Tetragonal Ti2TaNb3Mn6 from first principles

This crystal was built from TiNb2Mn3 (P4/mmm) by replacing 25% of the Nb by Ta in an ordered pattern.

The geometry is from PBEsol (VASP, 500 eV cutoff) under symmetry constraints. Single-point runs followed with GAM (VASP). Values from the machine-learned potential MACE-MPA-0 follow a separate relaxation.

Computing times, on virtual CPUs of a shared Intel Xeon server
Method | k-points | One run
PBEsol (VASP) | 7×7×7 | 2.3 min on 12 CPUs
GAM (VASP) | 7×7×7 | 7.3 min on 6 CPUs
MACE-MPA-0 | n/a | under 1 s on 1 CPU
One run is the wall time to compute the 12-atom cell from scratch, at fixed geometry with those k-points, plus any analysis of its bands, orbitals and charges, which differs between methods.

In a related crystal, the spin moment per atom still moved on a denser k-mesh. The formation energy's elemental references include antiferromagnetic fcc Mn. GAM is a nonseparable gradient functional of the Minnesota family, made for molecules, including those with transition metals. The spins were started parallel, and another order may lie lower.

The crystal is tetragonal (I4mm). Its primitive cell in fractional coordinates:
a, b, c = 4.243, 4.243, 9.468 Å; α, β, γ = 102.95°, 102.95°, 90°
Ti 0.0002 0.0002 0.0005
Ti 0.4999 0.4999 0.9998
Mn 0.2501 0.7501 0.5001
Mn 0.7501 0.2501 0.5001
Mn 0.0822 0.5822 0.1645
Mn 0.5822 0.0822 0.1645
Mn 0.4176 0.9176 0.8353
Mn 0.9176 0.4176 0.8353
Ta 0.1648 0.1648 0.3296
Nb 0.6646 0.6646 0.3293
Nb 0.3351 0.3351 0.6703
Nb 0.8355 0.8355 0.6709

Formation energy (eV/atom): PBEsol gives −0.242, MACE-MPA-0 gives −0.239
Spin moment per atom (μB): PBEsol gives 0.04, GAM gives 0.12
Volume per atom (Å³): PBEsol gives 13.47, MACE-MPA-0 gives 14.06
Bulk modulus (GPa): MACE-MPA-0 gives 226

It has no band gap in PBEsol, and the states at the Fermi level are mainly Mn d.

At 0 K, MACE-MPA-0 finds no imaginary vibration in a supercell of 48 atoms.